Ba4GaO (Pmn21)

The starting structure is a calculated one from the Alexandria database (agm003733640).

Structure relaxed by r2SCAN in our DFT code. Also run on that structure: the hybrid HSE06 (our DFT code) and the hybrid HSE12s (our DFT code). Relaxed separately: PBEsol (our DFT code).

Computing times, on virtual CPUs of a shared AMD EPYC server
Method | k-points | One run
r2SCAN (our DFT code) | 3×4×6 | 2.2 min on 1 CPU
r2SCAN (VASP) | 3×4×6 | not given
PBEsol (our DFT code) | 3×4×6 | 81 s on 1 CPU
r2SCAN (our DFT code, second run) | 3×4×6 | 71 s on 1 CPU
HSE06 (our DFT code) | 3×4×6 | 4.8 min on 6 CPUs
HSE12s (our DFT code) | 3×4×6 | 3.9 min on 6 CPUs
One run is the wall time to compute the 12-atom cell from scratch, at fixed geometry with those k-points, plus any analysis of its bands, orbitals and charges, which differs between methods.

HSE06 tends to make a metal's bands too wide and its moments too large, so a GGA is often nearer to measurement. HSE12s tends to make a metal's bands too wide and its moments too large, so a GGA is often nearer to measurement. HSE12s is a refit of the screened hybrid HSE06, with more exact exchange of half the range. The density of states is a broadened average over interpolated bands, and can be 20% or more from the value at the Fermi level itself.

data_Ba4GaO
_symmetry_space_group_name_H-M 'Pmn21'
_symmetry_Int_Tables_number 31
_cell_length_a 10.961
_cell_length_b 7.749
_cell_length_c 5.73
_cell_angle_alpha 90
_cell_angle_beta 90
_cell_angle_gamma 90
loop_
_atom_site_label
_atom_site_fract_x
_atom_site_fract_y
_atom_site_fract_z
O1 0 0.1152 0.4767
Ga1 0 0.5313 0.984
Ba1 0 0.1112 0.9869
Ba2 0 0.792 0.484
Ba3 0.1836 0.317 0.485

Property | Method and value
Formation energy (eV/atom) | r2SCAN gives −1.042, PBEsol gives −0.961
Volume per atom (Å³) | r2SCAN gives 40.56, PBEsol gives 38.06
Density of states within 0.4 eV of E_F (states/eV per atom) | r2SCAN gives 0.88, HSE06 gives 0.73, PBEsol gives 0.93, HSE12s gives 0.79
Highest phonon at Γ (cm⁻¹) | PBEsol gives 308

It has no band gap in r2SCAN, and the states at the Fermi level are mainly Ga p and Ba d. It has none in HSE06 or HSE12s either. The machine-learned potential MACE-MPA-0 has no result, as it relaxes the parent to another structure.

At 0 K, PBEsol finds it unstable against strain.